Relaxed structures: Zr4NbC4

The outermost plane of C on both faces of a (001) film of Zr4NbC4 was replaced by B, Si or Ge. The film has 36 atoms in its cell. They relaxed, at the in-plane lattice that an earlier step gave it.

A (001) film of Zr4NbC4, about 9 Å thick (on the ordered crystal's own axes), relaxed in PBEsol:
36
Lattice="7.2713 0 0 0 7.2713 0 0 0 20.0058" pbc="T T F"
C 2.946 1.515 6.485
C 5.756 2.946 6.485
C 1.515 4.326 6.485
C 4.326 5.756 6.485
Zr 5.004 0.797 6.583
Zr 0.797 2.268 6.583
Nb 3.636 3.636 6.636
Zr 6.474 5.004 6.583
Zr 2.268 6.474 6.583
Nb 0 0 8.79
C 5.124 0.704 8.809
C 0.704 2.148 8.809
C 6.567 5.124 8.809
C 2.148 6.567 8.809
Zr 2.865 1.405 8.86
Zr 5.866 2.865 8.86
Zr 1.405 4.406 8.86
Zr 4.406 5.866 8.86
Zr 5.041 0.771 11.145
Zr 0.771 2.231 11.145
Zr 6.501 5.041 11.145
Zr 2.231 6.501 11.145
C 2.932 1.488 11.197
C 5.783 2.932 11.197
Nb 3.636 3.636 11.215
C 1.488 4.34 11.197
C 4.34 5.783 11.197
Nb 0 0 13.37
Zr 2.838 1.368 13.423
Zr 5.903 2.838 13.423
Zr 1.368 4.433 13.423
Zr 4.433 5.903 13.423
C 5.151 0.69 13.521
C 0.69 2.121 13.521
C 6.581 5.151 13.521
C 2.121 6.581 13.521

A (001) film of Zr4NbC4, about 9 Å thick (on the ordered crystal's own axes), relaxed in r2SCAN:
36
Lattice="7.2713 0 0 0 7.2713 0 0 0 20.0058" pbc="T T F"
C 2.942 1.512 6.434
C 5.76 2.942 6.434
C 1.512 4.329 6.434
C 4.329 5.76 6.434
Zr 5.004 0.798 6.537
Zr 0.798 2.268 6.537
Zr 6.474 5.004 6.537
Zr 2.268 6.474 6.537
Nb 3.636 3.636 6.555
Nb 0 0 8.762
C 5.121 0.703 8.791
Zr 2.866 1.409 8.848
C 0.703 2.15 8.791
Zr 5.862 2.866 8.848
Zr 1.409 4.405 8.848
C 6.568 5.121 8.791
Zr 4.405 5.862 8.848
C 2.15 6.568 8.791
Zr 5.045 0.769 11.158
C 2.932 1.485 11.215
Zr 0.769 2.227 11.158
C 5.786 2.932 11.215
Nb 3.636 3.636 11.244
C 1.485 4.339 11.215
Zr 6.502 5.045 11.158
C 4.339 5.786 11.215
Zr 2.227 6.502 11.158
Nb 0 0 13.451
Zr 2.838 1.368 13.469
Zr 5.903 2.838 13.469
Zr 1.368 4.433 13.469
Zr 4.433 5.903 13.469
C 5.147 0.693 13.571
C 0.693 2.124 13.571
C 6.578 5.147 13.571
C 2.124 6.578 13.571

A (001) film of Zr4NbC4, about 9 Å thick (on the ordered crystal's own axes), with B for the outermost C, relaxed in PBEsol:
36
Lattice="7.2713 0 0 0 7.2713 0 0 0 20.0338" pbc="T T F"
B 2.961 1.531 6.415
B 5.74 2.961 6.415
B 1.531 4.31 6.415
B 4.31 5.74 6.415
Zr 5.123 0.7 6.582
Zr 0.7 2.148 6.582
Nb 3.636 3.636 6.556
Zr 6.571 5.123 6.582
Zr 2.148 6.571 6.582
C 5.133 0.7 8.844
C 0.7 2.139 8.844
C 6.572 5.133 8.844
C 2.139 6.572 8.844
Nb 0 0 8.862
Zr 2.874 1.406 8.878
Zr 5.865 2.874 8.878
Zr 1.406 4.397 8.878
Zr 4.397 5.865 8.878
Zr 5.042 0.762 11.156
C 2.936 1.497 11.19
Zr 0.762 2.229 11.156
C 5.774 2.936 11.19
Nb 3.636 3.636 11.172
C 1.497 4.335 11.19
Zr 6.51 5.042 11.156
C 4.335 5.774 11.19
Zr 2.229 6.51 11.156
Nb 0 0 13.478
Zr 2.936 1.487 13.452
Zr 5.784 2.936 13.452
Zr 1.487 4.336 13.452
Zr 4.336 5.784 13.452
B 5.167 0.675 13.619
B 0.675 2.105 13.619
B 6.597 5.167 13.619
B 2.105 6.597 13.619

A (001) film of Zr4NbC4, about 9 Å thick (on the ordered crystal's own axes), with B for the outermost C, relaxed in r2SCAN:
36
Lattice="7.2713 0 0 0 7.2713 0 0 0 20.0338" pbc="T T F"
B 2.957 1.528 6.369
B 5.743 2.957 6.369
Nb 3.636 3.636 6.422
B 1.528 4.315 6.369
B 4.315 5.743 6.369
Zr 5.119 0.699 6.531
Zr 0.699 2.152 6.531
Zr 6.572 5.119 6.531
Zr 2.152 6.572 6.531
Nb 0 0 8.826
C 5.133 0.696 8.833
C 0.696 2.139 8.833
C 6.575 5.133 8.833
C 2.139 6.575 8.833
Zr 2.872 1.41 8.856
Zr 5.861 2.872 8.856
Zr 1.41 4.399 8.856
Zr 4.399 5.861 8.856
Zr 5.046 0.764 11.177
C 2.94 1.497 11.201
Zr 0.764 2.226 11.177
C 5.774 2.94 11.201
Nb 3.636 3.636 11.208
C 1.497 4.332 11.201
Zr 6.508 5.046 11.177
C 4.332 5.774 11.201
Zr 2.226 6.508 11.177
Zr 2.936 1.483 13.503
Zr 5.788 2.936 13.503
Zr 1.483 4.335 13.503
Zr 4.335 5.788 13.503
Nb 0 0 13.612
B 5.164 0.679 13.665
B 0.679 2.108 13.665
B 6.592 5.164 13.665
B 2.108 6.592 13.665

A (001) film of Zr4NbC4, about 9 Å thick (on the ordered crystal's own axes), with Si for the outermost C, relaxed in PBEsol:
36
Lattice="7.2713 0 0 0 7.2713 0 0 0 20.0338" pbc="T T F"
Si 3.005 1.789 5.752
Si 5.482 3.005 5.752
Si 1.789 4.266 5.752
Si 4.266 5.482 5.752
Zr 5.157 0.542 6.609
Zr 0.542 2.114 6.609
Zr 6.729 5.157 6.609
Zr 2.114 6.729 6.609
Nb 3.636 3.636 7.298
C 5.123 0.716 8.834
C 0.716 2.148 8.834
C 6.556 5.123 8.834
C 2.148 6.556 8.834
Nb 0 0 8.92
Zr 2.881 1.399 8.921
Zr 5.872 2.881 8.921
Zr 1.399 4.39 8.921
Zr 4.39 5.872 8.921
Zr 5.035 0.755 11.112
Zr 0.755 2.237 11.112
Nb 3.636 3.636 11.114
Zr 6.517 5.035 11.112
Zr 2.237 6.517 11.112
C 2.92 1.488 11.2
C 5.784 2.92 11.2
C 1.488 4.351 11.2
C 4.351 5.784 11.2
Nb 0 0 12.736
Zr 3.094 1.521 13.424
Zr 5.75 3.094 13.424
Zr 1.521 4.178 13.424
Zr 4.178 5.75 13.424
Si 5.425 0.631 14.282
Si 0.631 1.846 14.282
Si 6.641 5.425 14.282
Si 1.846 6.641 14.282

A (001) film of Zr4NbC4, about 9 Å thick (on the ordered crystal's own axes), with Si for the outermost C, relaxed in r2SCAN:
36
Lattice="7.2713 0 0 0 7.2713 0 0 0 20.0338" pbc="T T F"
Si 2.996 1.793 5.66
Si 5.479 2.996 5.66
Si 1.793 4.275 5.66
Si 4.275 5.479 5.66
Zr 5.139 0.539 6.56
Zr 0.539 2.132 6.56
Zr 6.732 5.139 6.56
Zr 2.132 6.732 6.56
Nb 3.636 3.636 7.214
C 5.12 0.711 8.816
C 0.711 2.151 8.816
C 6.561 5.12 8.816
C 2.151 6.561 8.816
Nb 0 0 8.878
Zr 2.881 1.406 8.913
Zr 5.865 2.881 8.913
Zr 1.406 4.391 8.913
Zr 4.391 5.865 8.913
Zr 5.042 0.755 11.12
Zr 0.755 2.23 11.12
Zr 6.516 5.042 11.12
Zr 2.23 6.516 11.12
C 2.925 1.485 11.218
C 5.787 2.925 11.218
Nb 3.636 3.636 11.156
C 1.485 4.346 11.218
C 4.346 5.787 11.218
Nb 0 0 12.82
Zr 3.097 1.503 13.474
Zr 5.768 3.097 13.474
Zr 1.503 4.175 13.474
Zr 4.175 5.768 13.474
Si 5.428 0.639 14.374
Si 0.639 1.843 14.374
Si 6.632 5.428 14.374
Si 1.843 6.632 14.374

A (001) film of Zr4NbC4, about 9 Å thick (on the ordered crystal's own axes), with Ge for the outermost C, relaxed in PBEsol:
36
Lattice="7.2713 0 0 0 7.2713 0 0 0 20.0338" pbc="T T F"
Ge 2.978 1.706 5.538
Ge 5.566 2.978 5.538
Ge 1.706 4.293 5.538
Ge 4.293 5.566 5.538
Zr 5.162 0.579 6.637
Zr 0.579 2.109 6.637
Zr 6.693 5.162 6.637
Zr 2.109 6.693 6.637
Nb 3.636 3.636 7.143
C 5.115 0.715 8.837
C 0.715 2.156 8.837
C 6.556 5.115 8.837
C 2.156 6.556 8.837
Nb 0 0 8.898
Zr 2.89 1.412 8.928
Zr 5.859 2.89 8.928
Zr 1.412 4.382 8.928
Zr 4.382 5.859 8.928
Zr 5.048 0.746 11.106
Zr 0.746 2.224 11.106
Nb 3.636 3.636 11.136
Zr 6.525 5.048 11.106
Zr 2.224 6.525 11.106
C 2.92 1.48 11.197
C 5.792 2.92 11.197
C 1.48 4.351 11.197
C 4.351 5.792 11.197
Nb 0 0 12.891
Zr 3.057 1.527 13.397
Zr 5.745 3.057 13.397
Zr 1.527 4.214 13.397
Zr 4.214 5.745 13.397
Ge 5.341 0.657 14.496
Ge 0.657 1.93 14.496
Ge 6.614 5.341 14.496
Ge 1.93 6.614 14.496

A (001) film of Zr4NbC4, about 9 Å thick (on the ordered crystal's own axes), with Ge for the outermost C, relaxed in r2SCAN:
36
Lattice="7.2713 0 0 0 7.2713 0 0 0 20.0338" pbc="T T F"
Ge 2.959 1.705 5.403
Ge 5.566 2.959 5.403
Ge 1.705 4.312 5.403
Ge 4.312 5.566 5.403
Zr 5.138 0.586 6.59
Zr 0.586 2.134 6.59
Zr 6.685 5.138 6.59
Zr 2.134 6.685 6.59
Nb 3.636 3.636 7.037
Nb 0 0 8.839
C 5.11 0.708 8.818
C 0.708 2.161 8.818
C 6.563 5.11 8.818
C 2.161 6.563 8.818
Zr 2.889 1.422 8.921
Zr 5.85 2.889 8.921
Zr 1.422 4.382 8.921
Zr 4.382 5.85 8.921
Zr 5.058 0.747 11.113
Zr 0.747 2.214 11.113
Zr 6.525 5.058 11.113
Zr 2.214 6.525 11.113
C 2.927 1.475 11.215
C 5.797 2.927 11.215
Nb 3.636 3.636 11.195
C 1.475 4.344 11.215
C 4.344 5.797 11.215
Nb 0 0 12.996
Zr 3.05 1.502 13.444
Zr 5.769 3.05 13.444
Zr 1.502 4.222 13.444
Zr 4.222 5.769 13.444
Ge 5.341 0.677 14.631
Ge 0.677 1.93 14.631
Ge 6.595 5.341 14.631
Ge 1.93 6.595 14.631
